Relaxed structures: La6In2NO

One point defect at a time was put into La6In2NO: O vacancy; La vacancy; C interstitial. The perfect cell has 40 atoms. Its lattice was held, and the atoms relaxed.

La6In2NO (Fm-3m), relaxed in r2SCAN:
{"group": "Fm-3m", "cell": {"a": 10.222}, "sites": [["In", "8c", 0.25, 0.25, 0.25], ["La", "24e", 0, 0, 0.2522], ["N", "4b", 0, 0, 0.5], ["O", "4a", 0, 0, 0]]}

A neutral O vacancy in La6In2NO (Fm-3m), 40-atom cell, relaxed in r2SCAN:
{"group": "Pm-3m", "cell": {"a": 10.222}, "sites": [["In", "8g", 0.2505, 0.2505, 0.2505], ["La", "6e", 0, 0, 0.2583], ["La", "6f", 0.2528, 0.5, 0.5], ["La", "12h", 0, 0.2491, 0.5], ["N", "1b", 0.5, 0.5, 0.5], ["N", "3d", 0, 0, 0.5], ["O", "3c", 0, 0.5, 0.5]]}

A neutral O vacancy in La6In2NO (Fm-3m), 40-atom cell, relaxed in PBEsol:
{"group": "Pm-3m", "cell": {"a": 10.075}, "sites": [["In", "8g", 0.2503, 0.2503, 0.2503], ["La", "6e", 0, 0, 0.2581], ["La", "6f", 0.2526, 0.5, 0.5], ["La", "12h", 0, 0.2496, 0.5], ["N", "1b", 0.5, 0.5, 0.5], ["N", "3d", 0, 0, 0.5], ["O", "3c", 0, 0.5, 0.5]]}

A neutral La vacancy in La6In2NO (Fm-3m), 40-atom cell, relaxed in r2SCAN:
{"group": "P4mm", "cell": {"a": 10.222, "c": 10.222}, "sites": [["In", "4d", 0.2438, 0.2438, 0.2496], ["In", "4d", 0.2522, 0.2522, 0.75], ["La", "1a", 0, 0, 0.2526], ["La", "1a", 0, 0, 0.7476], ["La", "1b", 0.5, 0.5, 0.7495], ["La", "2c", 0, 0.5, 0.2478], ["La", "2c", 0, 0.5, 0.7526], ["La", "4e", 0, 0.2496, 0.5011], ["La", "4e", 0, 0.2534, 0.9996], ["La", "4f", 0.2529, 0.5, 0.0132], ["La", "4f", 0.2588, 0.5, 0.4853], ["N", "1a", 0, 0, 0.5008], ["N", "1b", 0.5, 0.5, 0.511], ["N", "2c", 0, 0.5, 0.0004], ["O", "1a", 0, 0, 0.9997], ["O", "1b", 0.5, 0.5, 0.9909], ["O", "2c", 0, 0.5, 0.4997]]}

A neutral La vacancy in La6In2NO (Fm-3m), 40-atom cell, relaxed in PBEsol:
{"group": "P4mm", "cell": {"a": 10.075, "c": 10.075}, "sites": [["In", "4d", 0.2436, 0.2436, 0.2497], ["In", "4d", 0.2529, 0.2529, 0.7499], ["La", "1a", 0, 0, 0.2522], ["La", "1a", 0, 0, 0.7479], ["La", "1b", 0.5, 0.5, 0.75], ["La", "2c", 0, 0.5, 0.2479], ["La", "2c", 0, 0.5, 0.7521], ["La", "4e", 0, 0.2495, 0.501], ["La", "4e", 0, 0.2529, 0.9994], ["La", "4f", 0.253, 0.5, 0.0118], ["La", "4f", 0.2583, 0.5, 0.4871], ["N", "1a", 0, 0, 0.5006], ["N", "1b", 0.5, 0.5, 0.5078], ["N", "2c", 0, 0.5, 0.0001], ["O", "1a", 0, 0, 0.9998], ["O", "1b", 0.5, 0.5, 0.9956], ["O", "2c", 0, 0.5, 0.4994]]}

A neutral C interstitial in La6In2NO (Fm-3m), 40-atom cell, relaxed in r2SCAN:
{"group": "Cmmm", "cell": {"a": 14.456, "b": 14.456, "c": 10.222}, "sites": [["C", "2d", 0, 0, 0.5], ["In", "4k", 0, 0, 0.2484], ["In", "4l", 0, 0.5, 0.2491], ["In", "8m", 0.25, 0.25, 0.247], ["La", "8n", 0, 0.2526, 0.2515], ["La", "8o", 0.2474, 0.5, 0.2465], ["La", "8p", 0.1249, 0.1227, 0], ["La", "8p", 0.126, 0.3762, 0], ["La", "8q", 0.1223, 0.1236, 0.5], ["La", "8q", 0.1238, 0.374, 0.5], ["N", "4g", 0.2499, 0, 0], ["N", "4j", 0, 0.2528, 0.5], ["O", "4h", 0.2484, 0.5, 0.5], ["O", "4i", 0, 0.2499, 0]]}

A neutral C interstitial in La6In2NO (Fm-3m), 40-atom cell, relaxed in PBEsol:
{"group": "Cmmm", "cell": {"a": 14.249, "b": 14.249, "c": 10.075}, "sites": [["C", "2d", 0, 0, 0.5], ["In", "4k", 0, 0, 0.2512], ["In", "4l", 0, 0.5, 0.2482], ["In", "8m", 0.25, 0.25, 0.2465], ["La", "8n", 0, 0.2526, 0.2514], ["La", "8o", 0.2475, 0.5, 0.2471], ["La", "8p", 0.1245, 0.1227, 0], ["La", "8p", 0.126, 0.3758, 0], ["La", "8q", 0.1235, 0.1247, 0.5], ["La", "8q", 0.1237, 0.3745, 0.5], ["N", "4g", 0.2498, 0, 0], ["N", "4j", 0, 0.2526, 0.5], ["O", "4h", 0.2485, 0.5, 0.5], ["O", "4i", 0, 0.2499, 0]]}
